Relaxed structures: CdMnTe2

A uniaxial stress strained CdMnTe2 along [11-20]. Positive strain is tensile. Indices refer to the conventional cell of the ordered crystal (R3m). On the cubic axes of the simpler crystal in which Mn and Cd aren't told apart, [11-20] is of the type <110>. The atoms and the rest of the lattice relaxed, so that the only stress is the imposed one.

CdMnTe2 (R3m), -0.75% uniaxial strain along [11-20], spin-polarized, not the ground state, relaxed in PBE (VASP):
{"group": "Cm", "cell": {"a": 7.997, "b": 4.567, "c": 7.921, "beta": 109.91}, "sites": [["Cd", "2a", 0.0008, 0, 0.0034], ["Mn", "2a", 0.498, 0, 0.4962], ["Te", "2a", 0.1216, 0.5, 0.8626], ["Te", "2a", 0.1296, 0, 0.3878]]}

CdMnTe2 (R3m), -1.5% uniaxial strain along [11-20], spin-polarized, not the ground state, relaxed in PBE (VASP):
{"group": "Cm", "cell": {"a": 8.024, "b": 4.532, "c": 7.947, "beta": 110.15}, "sites": [["Cd", "2a", 0.0004, 0, 0.0037], ["Mn", "2a", 0.4976, 0, 0.4966], ["Te", "2a", 0.122, 0.5, 0.8623], ["Te", "2a", 0.13, 0, 0.3874]]}

CdMnTe2 (R3m), -2.25% uniaxial strain along [11-20], spin-polarized, not the ground state, relaxed in PBE (VASP):
{"group": "Cm", "cell": {"a": 8.051, "b": 4.498, "c": 7.973, "beta": 110.39}, "sites": [["Cd", "2a", 0.4999, 0.5, 0.0041], ["Mn", "2a", 0.4972, 0, 0.497], ["Te", "2a", 0.1223, 0.5, 0.8619], ["Te", "2a", 0.1305, 0, 0.3869]]}

CdMnTe2 (R3m), -2.25% uniaxial strain along [11-20], other dimensions held, spin-polarized, not the ground state, relaxed in PBE (VASP):
{"group": "Cm", "cell": {"a": 7.97, "b": 4.498, "c": 7.895, "beta": 109.66}, "sites": [["Cd", "2a", 0.0002, 0, 0.0044], ["Mn", "2a", 0.497, 0, 0.4968], ["Te", "2a", 0.1225, 0.5, 0.8617], ["Te", "2a", 0.1303, 0, 0.3872]]}
